Relaxed structures: Ni3Sn

In Ni3Sn, one Sn atom in 8 was replaced by V or Ru. All runs used one cell of 32 atoms, in which the atoms and the lattice relaxed.

V substituting for Sn in Ni3Sn (Pm-3m), 1 in 8, relaxed in r2SCAN (our DFT code):
{"group": "Pm-3m", "cell": {"a": 7.334}, "sites": [["Ni", "12i", 0, 0.2422, 0.2422], ["Ni", "12j", 0.2492, 0.2492, 0.5], ["Sn", "1b", 0.5, 0.5, 0.5], ["Sn", "3c", 0, 0.5, 0.5], ["Sn", "3d", 0, 0, 0.5], ["V", "1a", 0, 0, 0]]}

V substituting for Sn in Ni3Sn (Pm-3m), 1 in 8, relaxed in PBEsol (VASP):
{"group": "Pm-3m", "cell": {"a": 7.315}, "sites": [["Ni", "12i", 0, 0.2421, 0.2421], ["Ni", "12j", 0.2492, 0.2492, 0.5], ["Sn", "1b", 0.5, 0.5, 0.5], ["Sn", "3c", 0, 0.5, 0.5], ["Sn", "3d", 0, 0, 0.5], ["V", "1a", 0, 0, 0]]}

V substituting for Sn in Ni3Sn (Pm-3m), 1 in 8, relaxed in LDA (our DFT code):
{"group": "Pm-3m", "cell": {"a": 7.234}, "sites": [["Ni", "12i", 0, 0.2422, 0.2422], ["Ni", "12j", 0.2492, 0.2492, 0.5], ["Sn", "1b", 0.5, 0.5, 0.5], ["Sn", "3c", 0, 0.5, 0.5], ["Sn", "3d", 0, 0, 0.5], ["V", "1a", 0, 0, 0]]}

V substituting for Sn in Ni3Sn (Pm-3m), 1 in 8, relaxed in HSE06 (our DFT code):
{"group": "Pm-3m", "cell": {"a": 7.324}, "sites": [["Ni", "12i", 0, 0.2422, 0.2422], ["Ni", "12j", 0.249, 0.249, 0.5], ["Sn", "1b", 0.5, 0.5, 0.5], ["Sn", "3c", 0, 0.5, 0.5], ["Sn", "3d", 0, 0, 0.5], ["V", "1a", 0, 0, 0]]}

Ru substituting for Sn in Ni3Sn (Pm-3m), 1 in 8, spin-polarized, relaxed in r2SCAN (our DFT code):
{"group": "Pm-3m", "cell": {"a": 7.353}, "sites": [["Ni", "12i", 0, 0.2449, 0.2449], ["Ni", "12j", 0.2494, 0.2494, 0.5], ["Ru", "1a", 0, 0, 0], ["Sn", "1b", 0.5, 0.5, 0.5], ["Sn", "3c", 0, 0.5, 0.5], ["Sn", "3d", 0, 0, 0.5]]}

Ru substituting for Sn in Ni3Sn (Pm-3m), 1 in 8, spin-polarized, relaxed in PBEsol (VASP):
{"group": "Pm-3m", "cell": {"a": 7.326}, "sites": [["Ni", "12i", 0, 0.2439, 0.2439], ["Ni", "12j", 0.2493, 0.2493, 0.5], ["Ru", "1a", 0, 0, 0], ["Sn", "1b", 0.5, 0.5, 0.5], ["Sn", "3c", 0, 0.5, 0.5], ["Sn", "3d", 0, 0, 0.5]]}

Ru substituting for Sn in Ni3Sn (Pm-3m), 1 in 8, spin-polarized, relaxed in LDA (our DFT code) (doubtful):
{"group": "Pm-3m", "cell": {"a": 7.246}, "sites": [["Ni", "12i", 0, 0.2437, 0.2437], ["Ni", "12j", 0.2493, 0.2493, 0.5], ["Ru", "1a", 0, 0, 0], ["Sn", "1b", 0.5, 0.5, 0.5], ["Sn", "3c", 0, 0.5, 0.5], ["Sn", "3d", 0, 0, 0.5]]}

Ru substituting for Sn in Ni3Sn (Pm-3m), 1 in 8, spin-polarized, relaxed in HSE06 (our DFT code) (doubtful):
{"group": "Pm-3m", "cell": {"a": 7.404}, "sites": [["Ni", "12i", 0, 0.2462, 0.2462], ["Ni", "12j", 0.2498, 0.2498, 0.5], ["Ru", "1a", 0, 0, 0], ["Sn", "1b", 0.5, 0.5, 0.5], ["Sn", "3c", 0, 0.5, 0.5], ["Sn", "3d", 0, 0, 0.5]]}
